Relaxed structures: Ta4Nb3

In Ta4Nb3, every Ta atom was replaced by Ti or W. Each began in the structure of Ta4Nb3, and the atoms and the lattice relaxed within its symmetry.

Ta4Nb3 (R-3m), relaxed in LDA (VASP):
{"group": "R-3m", "cell": {"a": 4.608, "c": 19.688}, "sites": [["Nb", "3a", 0, 0, 0], ["Nb", "6c", 0, 0, 0.4295], ["Ta", "6c", 0, 0, 0.1417], ["Ta", "6c", 0, 0, 0.2858]]}

Ta4Nb3 (R-3m), relaxed in SCAN (VASP):
{"group": "R-3m", "cell": {"a": 4.641, "c": 19.877}, "sites": [["Nb", "3a", 0, 0, 0], ["Nb", "6c", 0, 0, 0.4291], ["Ta", "6c", 0, 0, 0.1422], ["Ta", "6c", 0, 0, 0.2855]]}

Ta4Nb3 (R-3m), relaxed in mBEEF (VASP):
{"group": "R-3m", "cell": {"a": 4.623, "c": 19.734}, "sites": [["Nb", "3a", 0, 0, 0], ["Nb", "6c", 0, 0, 0.4295], ["Ta", "6c", 0, 0, 0.1419], ["Ta", "6c", 0, 0, 0.2856]]}

Ta4Nb3 (R-3m), relaxed in HSE06 (our DFT code):
{"group": "R-3m", "cell": {"a": 4.666, "c": 20.042}, "sites": [["Nb", "3a", 0, 0, 0], ["Nb", "6c", 0, 0, 0.4297], ["Ta", "6c", 0, 0, 0.1412], ["Ta", "6c", 0, 0, 0.2852]]}

Ti4Nb3 (R-3m), relaxed in PBEsol (our DFT code):
{"group": "R-3m", "cell": {"a": 4.747, "c": 18.142}, "sites": [["Nb", "3a", 0, 0, 0], ["Nb", "6c", 0, 0, 0.4301], ["Ti", "6c", 0, 0, 0.1405], ["Ti", "6c", 0, 0, 0.2873]]}

Ti4Nb3 (R-3m), relaxed in SCAN (VASP):
{"group": "R-3m", "cell": {"a": 4.779, "c": 18.382}, "sites": [["Nb", "3a", 0, 0, 0], ["Nb", "6c", 0, 0, 0.4313], ["Ti", "6c", 0, 0, 0.1398], ["Ti", "6c", 0, 0, 0.2886]]}

Ti4Nb3 (R-3m), relaxed in mBEEF (VASP):
{"group": "R-3m", "cell": {"a": 4.75, "c": 18.398}, "sites": [["Nb", "3a", 0, 0, 0], ["Nb", "6c", 0, 0, 0.4317], ["Ti", "6c", 0, 0, 0.1398], ["Ti", "6c", 0, 0, 0.2889]]}

Ti4Nb3 (R-3m), relaxed in HSE06 (our DFT code):
{"group": "R-3m", "cell": {"a": 4.87, "c": 17.792}, "sites": [["Nb", "3a", 0, 0, 0], ["Nb", "6c", 0, 0, 0.43], ["Ti", "6c", 0, 0, 0.1401], ["Ti", "6c", 0, 0, 0.2876]]}

W4Nb3 (R-3m), relaxed in PBEsol (our DFT code):
{"group": "R-3m", "cell": {"a": 4.516, "c": 19.468}, "sites": [["Nb", "3a", 0, 0, 0], ["Nb", "6c", 0, 0, 0.4276], ["W", "6c", 0, 0, 0.1451], ["W", "6c", 0, 0, 0.2843]]}

W4Nb3 (R-3m), relaxed in LDA (VASP):
{"group": "R-3m", "cell": {"a": 4.495, "c": 19.359}, "sites": [["Nb", "3a", 0, 0, 0], ["Nb", "6c", 0, 0, 0.4276], ["W", "6c", 0, 0, 0.145], ["W", "6c", 0, 0, 0.2843]]}

W4Nb3 (R-3m), relaxed in SCAN (VASP):
{"group": "R-3m", "cell": {"a": 4.519, "c": 19.559}, "sites": [["Nb", "3a", 0, 0, 0], ["Nb", "6c", 0, 0, 0.4272], ["W", "6c", 0, 0, 0.146], ["W", "6c", 0, 0, 0.2839]]}

W4Nb3 (R-3m), relaxed in mBEEF (VASP):
{"group": "R-3m", "cell": {"a": 4.5, "c": 19.408}, "sites": [["Nb", "3a", 0, 0, 0], ["Nb", "6c", 0, 0, 0.4275], ["W", "6c", 0, 0, 0.1454], ["W", "6c", 0, 0, 0.2841]]}

W4Nb3 (R-3m), relaxed in HSE06 (our DFT code):
{"group": "R-3m", "cell": {"a": 4.52, "c": 19.623}, "sites": [["Nb", "3a", 0, 0, 0], ["Nb", "6c", 0, 0, 0.4272], ["W", "6c", 0, 0, 0.1456], ["W", "6c", 0, 0, 0.2839]]}

W4Nb3 (R-3m), held on the lattice of Ta4Nb3, relaxed in r2SCAN (our DFT code):
{"group": "R-3m", "cell": {"a": 4.675, "c": 19.996}, "sites": [["Nb", "3a", 0, 0, 0], ["Nb", "6c", 0, 0, 0.4271], ["W", "6c", 0, 0, 0.1462], ["W", "6c", 0, 0, 0.2836]]}

W4Nb3 (R-3m), held on the lattice of Ta4Nb3, relaxed in PBEsol (our DFT code):
{"group": "R-3m", "cell": {"a": 4.639, "c": 19.831}, "sites": [["Nb", "3a", 0, 0, 0], ["Nb", "6c", 0, 0, 0.4273], ["W", "6c", 0, 0, 0.1458], ["W", "6c", 0, 0, 0.2839]]}

W4Nb3 (R-3m), held on the lattice of Ta4Nb3, relaxed in SCAN (VASP):
{"group": "R-3m", "cell": {"a": 4.642, "c": 19.874}, "sites": [["Nb", "3a", 0, 0, 0], ["Nb", "6c", 0, 0, 0.4269], ["W", "6c", 0, 0, 0.1466], ["W", "6c", 0, 0, 0.2836]]}

W4Nb3 (R-3m), held on the lattice of Ta4Nb3, relaxed in mBEEF (VASP):
{"group": "R-3m", "cell": {"a": 4.623, "c": 19.737}, "sites": [["Nb", "3a", 0, 0, 0], ["Nb", "6c", 0, 0, 0.4273], ["W", "6c", 0, 0, 0.146], ["W", "6c", 0, 0, 0.2837]]}

W4Nb3 (R-3m), held on the lattice of Ta4Nb3, relaxed in HSE06 (our DFT code):
{"group": "R-3m", "cell": {"a": 4.667, "c": 20.027}, "sites": [["Nb", "3a", 0, 0, 0], ["Nb", "6c", 0, 0, 0.4268], ["W", "6c", 0, 0, 0.1464], ["W", "6c", 0, 0, 0.2835]]}
